Relaxed structures: SrAl2SnO6

In SrAl2SnO6, every Sn atom was replaced by Ti or Zr. Each began in the structure of SrAl2SnO6, and the atoms and the lattice relaxed within its symmetry.

SrAl2SnO6 (I-42m), unstable to distortion according to a learned potential, relaxed in SCAN (VASP):
{"group": "I-42m", "cell": {"a": 5.268, "c": 7.392}, "sites": [["Al", "4d", 0, 0.5, 0.25], ["O", "4c", 0, 0.5, 0], ["O", "8i", 0.1819, 0.1819, 0.7157], ["Sn", "2b", 0, 0, 0.5], ["Sr", "2a", 0, 0, 0]]}

SrAl2TiO6 (I-42m), unstable to distortion according to a learned potential, relaxed in SCAN (VASP):
{"group": "I-42m", "cell": {"a": 5.191, "c": 7.306}, "sites": [["Al", "4d", 0, 0.5, 0.25], ["O", "4c", 0, 0.5, 0], ["O", "8i", 0.175, 0.175, 0.7084], ["Sr", "2a", 0, 0, 0], ["Ti", "2b", 0, 0, 0.5]]}

SrAl2ZrO6 (I-42m), unstable to distortion according to a learned potential, relaxed in SCAN (VASP):
{"group": "I-42m", "cell": {"a": 5.194, "c": 7.486}, "sites": [["Al", "4d", 0, 0.5, 0.25], ["O", "4c", 0, 0.5, 0], ["O", "8i", 0.1849, 0.1849, 0.7188], ["Sr", "2a", 0, 0, 0], ["Zr", "2b", 0, 0, 0.5]]}
